Relaxed structures: In2Ga2As3Sb

A uniaxial stress strained In2Ga2As3Sb along [1-100]. Positive strain is tensile. Indices refer to the conventional cell of the ordered crystal (P3m1). The atoms and the rest of the lattice relaxed, so that the only stress is the imposed one.

In2Ga2As3Sb (P3m1), relaxed in SG4 (VASP):
{"group": "P3m1", "cell": {"a": 4.206, "c": 13.985}, "sites": [["As", "1a", 0, 0, 0.9376], ["As", "1c", "2/3", "1/3", 0.1654], ["As", "1c", "2/3", "1/3", 0.7089], ["Ga", "1a", 0, 0, 0.7607], ["Ga", "1c", "2/3", "1/3", 0.989], ["In", "1a", 0, 0, 0.2321], ["In", "1c", "2/3", "1/3", 0.5218], ["Sb", "1a", 0, 0, 0.4326]]}

In2Ga2As3Sb (P3m1), relaxed in r2SCAN+D3(BJ)+SOC (our DFT code):
{"group": "P3m1", "cell": {"a": 4.204, "c": 13.986}, "sites": [["As", "1a", 0, 0, 0.9374], ["As", "1c", "2/3", "1/3", 0.1656], ["As", "1c", "2/3", "1/3", 0.7081], ["Ga", "1a", 0, 0, 0.7609], ["Ga", "1c", "2/3", "1/3", 0.9897], ["In", "1a", 0, 0, 0.2324], ["In", "1c", "2/3", "1/3", 0.521], ["Sb", "1a", 0, 0, 0.4328]]}

In2Ga2As3Sb (P3m1), relaxed in r2SCAN50 (our DFT code):
{"group": "P3m1", "cell": {"a": 4.176, "c": 13.817}, "sites": [["As", "1a", 0, 0, 0.9376], ["As", "1c", "2/3", "1/3", 0.1674], ["As", "1c", "2/3", "1/3", 0.7059], ["Ga", "1a", 0, 0, 0.7605], ["Ga", "1c", "2/3", "1/3", 0.9915], ["In", "1a", 0, 0, 0.2343], ["In", "1c", "2/3", "1/3", 0.5171], ["Sb", "1a", 0, 0, 0.4337]]}

In2Ga2As3Sb (P3m1), -1.6% uniaxial strain along [1-100], relaxed in r2SCAN (our DFT code):
{"group": "Cm", "cell": {"a": 7.206, "b": 4.254, "c": 14.079, "beta": 90.03}, "sites": [["As", "2a", 0.3361, 0, 0.7079], ["As", "2a", 0.3372, 0, 0.1653], ["As", "2a", 0.4972, 0.5, 0.9372], ["Ga", "2a", 0.0012, 0, 0.7612], ["Ga", "2a", 0.3323, 0, 0.99], ["In", "2a", 0.0009, 0, 0.2326], ["In", "2a", 0.3329, 0, 0.5211], ["Sb", "2a", 0.4955, 0.5, 0.4327]]}

In2Ga2As3Sb (P3m1), -1.6% uniaxial strain along [1-100], relaxed in PBEsol (our DFT code):
{"group": "Cm", "cell": {"a": 7.18, "b": 4.24, "c": 14.025, "beta": 90.05}, "sites": [["As", "2a", 0.3364, 0, 0.7081], ["As", "2a", 0.338, 0, 0.1655], ["As", "2a", 0.4968, 0.5, 0.9373], ["Ga", "2a", 0.0013, 0, 0.7608], ["Ga", "2a", 0.3321, 0, 0.9896], ["In", "2a", 0.0017, 0, 0.2328], ["In", "2a", 0.3321, 0, 0.5213], ["Sb", "2a", 0.4948, 0.5, 0.4326]]}

In2Ga2As3Sb (P3m1), -1.6% uniaxial strain along [1-100], relaxed in r2SCAN+D3(BJ)+SOC (our DFT code):
{"group": "Cm", "cell": {"a": 7.165, "b": 4.229, "c": 14.015, "beta": 90.06}, "sites": [["As", "2a", 0.0029, 0, 0.0628], ["As", "2a", 0.1623, 0.5, 0.8349], ["As", "2a", 0.1639, 0.5, 0.2919], ["Ga", "2a", 0.1677, 0.5, 0.0102], ["Ga", "2a", 0.4989, 0.5, 0.2388], ["In", "2a", 0.1677, 0.5, 0.4785], ["In", "2a", 0.4985, 0.5, 0.7672], ["Sb", "2a", 0.0048, 0, 0.5675]]}

In2Ga2As3Sb (P3m1), -1.6% uniaxial strain along [1-100], relaxed in r2SCAN50 (our DFT code):
{"group": "Cm", "cell": {"a": 7.122, "b": 4.188, "c": 13.846, "beta": 90.12}, "sites": [["As", "2a", 0.3353, 0, 0.7059], ["As", "2a", 0.3381, 0, 0.1668], ["As", "2a", 0.4976, 0.5, 0.9374], ["Ga", "2a", 0.0012, 0, 0.7608], ["Ga", "2a", 0.3325, 0, 0.9914], ["In", "2a", 0.0025, 0, 0.2345], ["In", "2a", 0.3304, 0, 0.5178], ["Sb", "2a", 0.4957, 0.5, 0.4333]]}

In2Ga2As3Sb (P3m1), -0.8% uniaxial strain along [1-100], relaxed in r2SCAN (our DFT code):
{"group": "Cm", "cell": {"a": 7.265, "b": 4.242, "c": 14.064, "beta": 90.0}, "sites": [["As", "2a", 0.3348, 0, 0.7079], ["As", "2a", 0.3351, 0, 0.1656], ["As", "2a", 0.4986, 0.5, 0.9373], ["Ga", "2a", 0.0006, 0, 0.761], ["Ga", "2a", 0.3327, 0, 0.9899], ["In", "2a", 0.0003, 0, 0.2325], ["In", "2a", 0.3335, 0, 0.5209], ["Sb", "2a", 0.4979, 0.5, 0.4329]]}

In2Ga2As3Sb (P3m1), -0.8% uniaxial strain along [1-100], relaxed in PBEsol (our DFT code):
{"group": "Cm", "cell": {"a": 7.239, "b": 4.226, "c": 14.015, "beta": 90.03}, "sites": [["As", "2a", 0.3348, 0, 0.7082], ["As", "2a", 0.3354, 0, 0.1657], ["As", "2a", 0.4985, 0.5, 0.9374], ["Ga", "2a", 0.0006, 0, 0.7607], ["Ga", "2a", 0.3327, 0, 0.9895], ["In", "2a", 0.0006, 0, 0.2325], ["In", "2a", 0.333, 0, 0.5213], ["Sb", "2a", 0.4978, 0.5, 0.4327]]}

In2Ga2As3Sb (P3m1), -0.8% uniaxial strain along [1-100], relaxed in r2SCAN+D3(BJ)+SOC (our DFT code):
{"group": "Cm", "cell": {"a": 7.223, "b": 4.216, "c": 14.001, "beta": 90.02}, "sites": [["As", "2a", 0.0014, 0, 0.0627], ["As", "2a", 0.1646, 0.5, 0.8346], ["As", "2a", 0.1653, 0.5, 0.2919], ["Ga", "2a", 0.1672, 0.5, 0.0102], ["Ga", "2a", 0.4994, 0.5, 0.239], ["In", "2a", 0.1671, 0.5, 0.4787], ["In", "2a", 0.4993, 0.5, 0.7674], ["Sb", "2a", 0.0023, 0, 0.5674]]}

In2Ga2As3Sb (P3m1), -0.8% uniaxial strain along [1-100], relaxed in r2SCAN50 (our DFT code):
{"group": "Cm", "cell": {"a": 7.18, "b": 4.179, "c": 13.833, "beta": 90.05}, "sites": [["As", "2a", 0.3345, 0, 0.7059], ["As", "2a", 0.3358, 0, 0.1672], ["As", "2a", 0.4988, 0.5, 0.9375], ["Ga", "2a", 0.0009, 0, 0.7606], ["Ga", "2a", 0.3328, 0, 0.9915], ["In", "2a", 0.0015, 0, 0.2344], ["In", "2a", 0.3314, 0, 0.5174], ["Sb", "2a", 0.4978, 0.5, 0.4335]]}

In2Ga2As3Sb (P3m1), +0.8% uniaxial strain along [1-100], relaxed in r2SCAN (our DFT code):
{"group": "Cm", "cell": {"a": 7.382, "b": 4.215, "c": 14.035, "beta": 90.0}, "sites": [["As", "2a", 0.168, 0.5, 0.7079], ["As", "2a", 0.1682, 0.5, 0.166], ["As", "2a", 0.4987, 0.5, 0.9375], ["Ga", "2a", 0.0006, 0, 0.7608], ["Ga", "2a", 0.166, 0.5, 0.9899], ["In", "2a", 0.0002, 0, 0.2322], ["In", "2a", 0.1669, 0.5, 0.5204], ["Sb", "2a", 0.498, 0.5, 0.4332]]}

In2Ga2As3Sb (P3m1), +0.8% uniaxial strain along [1-100], relaxed in PBEsol (our DFT code):
{"group": "Cm", "cell": {"a": 7.355, "b": 4.201, "c": 13.98, "beta": 90.02}, "sites": [["As", "2a", 0.1681, 0.5, 0.7083], ["As", "2a", 0.1684, 0.5, 0.1661], ["As", "2a", 0.4986, 0.5, 0.9377], ["Ga", "2a", 0.0007, 0, 0.7604], ["Ga", "2a", 0.166, 0.5, 0.9894], ["In", "2a", 0.0004, 0, 0.2323], ["In", "2a", 0.1665, 0.5, 0.5208], ["Sb", "2a", 0.498, 0.5, 0.4331]]}

In2Ga2As3Sb (P3m1), +0.8% uniaxial strain along [1-100], relaxed in r2SCAN+D3(BJ)+SOC (our DFT code):
{"group": "Cm", "cell": {"a": 7.34, "b": 4.192, "c": 13.969, "beta": 90.02}, "sites": [["As", "2a", 0.168, 0.5, 0.7082], ["As", "2a", 0.1686, 0.5, 0.1658], ["As", "2a", 0.4987, 0.5, 0.9375], ["Ga", "2a", 0.0006, 0, 0.7608], ["Ga", "2a", 0.1661, 0.5, 0.9897], ["In", "2a", 0.0006, 0, 0.2323], ["In", "2a", 0.1663, 0.5, 0.5207], ["Sb", "2a", 0.4979, 0.5, 0.433]]}

In2Ga2As3Sb (P3m1), +0.8% uniaxial strain along [1-100], relaxed in r2SCAN50 (our DFT code):
{"group": "Cm", "cell": {"a": 7.295, "b": 4.174, "c": 13.794, "beta": 90.04}, "sites": [["As", "2a", 0.1682, 0.5, 0.7058], ["As", "2a", 0.1694, 0.5, 0.1679], ["As", "2a", 0.4987, 0.5, 0.9378], ["Ga", "2a", 0.0014, 0, 0.7603], ["Ga", "2a", 0.1659, 0.5, 0.9916], ["In", "2a", 0.0017, 0, 0.2341], ["In", "2a", 0.1641, 0.5, 0.5165], ["Sb", "2a", 0.4974, 0.5, 0.434]]}

In2Ga2As3Sb (P3m1), +1.6% uniaxial strain along [1-100], relaxed in r2SCAN (our DFT code):
{"group": "Cm", "cell": {"a": 7.441, "b": 4.204, "c": 14.018, "beta": 90.02}, "sites": [["As", "2a", 0.1692, 0.5, 0.708], ["As", "2a", 0.1699, 0.5, 0.1662], ["As", "2a", 0.4975, 0.5, 0.9376], ["Ga", "2a", 0.0013, 0, 0.7607], ["Ga", "2a", 0.1655, 0.5, 0.9899], ["In", "2a", 0.0006, 0, 0.2321], ["In", "2a", 0.1665, 0.5, 0.5202], ["Sb", "2a", 0.4962, 0.5, 0.4334]]}

In2Ga2As3Sb (P3m1), +1.6% uniaxial strain along [1-100], relaxed in PBEsol (our DFT code):
{"group": "Cm", "cell": {"a": 7.414, "b": 4.189, "c": 13.958, "beta": 90.03}, "sites": [["As", "2a", 0.1695, 0.5, 0.7082], ["As", "2a", 0.17, 0.5, 0.1664], ["As", "2a", 0.4972, 0.5, 0.9378], ["Ga", "2a", 0.0014, 0, 0.7603], ["Ga", "2a", 0.1653, 0.5, 0.9895], ["In", "2a", 0.0007, 0, 0.2323], ["In", "2a", 0.1664, 0.5, 0.5203], ["Sb", "2a", 0.4961, 0.5, 0.4333]]}

In2Ga2As3Sb (P3m1), +1.6% uniaxial strain along [1-100], relaxed in SG4 (VASP):
{"group": "Cm", "cell": {"a": 7.403, "b": 4.182, "c": 13.941, "beta": 90.03}, "sites": [["As", "2a", 0.1697, 0.5, 0.7087], ["As", "2a", 0.1704, 0.5, 0.166], ["As", "2a", 0.4969, 0.5, 0.9378], ["Ga", "2a", 0.0015, 0, 0.7604], ["Ga", "2a", 0.1651, 0.5, 0.9891], ["In", "2a", 0.0011, 0, 0.232], ["In", "2a", 0.1662, 0.5, 0.5208], ["Sb", "2a", 0.4958, 0.5, 0.4331]]}

In2Ga2As3Sb (P3m1), +1.6% uniaxial strain along [1-100], relaxed in r2SCAN+D3(BJ)+SOC (our DFT code):
{"group": "Cm", "cell": {"a": 7.398, "b": 4.18, "c": 13.952, "beta": 90.03}, "sites": [["As", "2a", 0.1693, 0.5, 0.7082], ["As", "2a", 0.1703, 0.5, 0.1661], ["As", "2a", 0.4974, 0.5, 0.9376], ["Ga", "2a", 0.0013, 0, 0.7607], ["Ga", "2a", 0.1655, 0.5, 0.9897], ["In", "2a", 0.0009, 0, 0.2322], ["In", "2a", 0.1662, 0.5, 0.5205], ["Sb", "2a", 0.4959, 0.5, 0.4331]]}

In2Ga2As3Sb (P3m1), +1.6% uniaxial strain along [1-100], relaxed in r2SCAN50 (our DFT code):
{"group": "Cm", "cell": {"a": 7.353, "b": 4.166, "c": 13.775, "beta": 90.03}, "sites": [["As", "2a", 0.1699, 0.5, 0.7058], ["As", "2a", 0.1713, 0.5, 0.1681], ["As", "2a", 0.4972, 0.5, 0.9379], ["Ga", "2a", 0.0026, 0, 0.7602], ["Ga", "2a", 0.1651, 0.5, 0.9915], ["In", "2a", 0.0023, 0, 0.234], ["In", "2a", 0.163, 0.5, 0.5162], ["Sb", "2a", 0.4952, 0.5, 0.4342]]}

In2Ga2As3Sb (P3m1), +1.6% uniaxial strain along [1-100], relaxed in LDA (CP2K):
{"group": "Cm", "cell": {"a": 7.364, "b": 4.16, "c": 13.859, "beta": 90.02}, "sites": [["As", "2a", 0.1696, 0.5, 0.708], ["As", "2a", 0.17, 0.5, 0.1665], ["As", "2a", 0.4972, 0.5, 0.9378], ["Ga", "2a", 0.0015, 0, 0.7602], ["Ga", "2a", 0.1654, 0.5, 0.9895], ["In", "2a", 0.0007, 0, 0.2326], ["In", "2a", 0.1663, 0.5, 0.5198], ["Sb", "2a", 0.4961, 0.5, 0.4336]]}

In2Ga2As3Sb (P3m1), +1.6% uniaxial strain along [1-100], other dimensions held, relaxed in r2SCAN (our DFT code):
{"group": "Cm", "cell": {"a": 7.441, "b": 4.228, "c": 14.052, "beta": 90.0}, "sites": [["As", "2a", 0.1686, 0.5, 0.7078], ["As", "2a", 0.1689, 0.5, 0.1663], ["As", "2a", 0.4982, 0.5, 0.9376], ["Ga", "2a", 0.001, 0, 0.7607], ["Ga", "2a", 0.1657, 0.5, 0.99], ["In", "2a", 0.0003, 0, 0.2321], ["In", "2a", 0.1668, 0.5, 0.52], ["Sb", "2a", 0.4973, 0.5, 0.4335]]}

In2Ga2As3Sb (P3m1), +1.6% uniaxial strain along [1-100], other dimensions held, relaxed in PBEsol (our DFT code):
{"group": "Cm", "cell": {"a": 7.414, "b": 4.213, "c": 13.999, "beta": 90.0}, "sites": [["As", "2a", 0.1688, 0.5, 0.7081], ["As", "2a", 0.1689, 0.5, 0.1665], ["As", "2a", 0.498, 0.5, 0.9378], ["Ga", "2a", 0.001, 0, 0.7603], ["Ga", "2a", 0.1657, 0.5, 0.9896], ["In", "2a", 0.0003, 0, 0.2322], ["In", "2a", 0.1666, 0.5, 0.5202], ["Sb", "2a", 0.4973, 0.5, 0.4334]]}

In2Ga2As3Sb (P3m1), +1.6% uniaxial strain along [1-100], other dimensions held, relaxed in r2SCAN+D3(BJ)+SOC (our DFT code):
{"group": "Cm", "cell": {"a": 7.398, "b": 4.204, "c": 13.983, "beta": 90.0}, "sites": [["As", "2a", 0.1686, 0.5, 0.7081], ["As", "2a", 0.1692, 0.5, 0.1662], ["As", "2a", 0.4982, 0.5, 0.9376], ["Ga", "2a", 0.001, 0, 0.7607], ["Ga", "2a", 0.1658, 0.5, 0.9898], ["In", "2a", 0.0006, 0, 0.2321], ["In", "2a", 0.1662, 0.5, 0.5203], ["Sb", "2a", 0.4971, 0.5, 0.4333]]}

In2Ga2As3Sb (P3m1), +1.6% uniaxial strain along [1-100], other dimensions held, relaxed in r2SCAN50 (our DFT code):
{"group": "Cm", "cell": {"a": 7.353, "b": 4.179, "c": 13.809, "beta": 90.0}, "sites": [["As", "2a", 0.1694, 0.5, 0.7057], ["As", "2a", 0.1708, 0.5, 0.1681], ["As", "2a", 0.4976, 0.5, 0.9378], ["Ga", "2a", 0.0023, 0, 0.7602], ["Ga", "2a", 0.1652, 0.5, 0.9917], ["In", "2a", 0.0022, 0, 0.234], ["In", "2a", 0.1634, 0.5, 0.5162], ["Sb", "2a", 0.4959, 0.5, 0.4342]]}
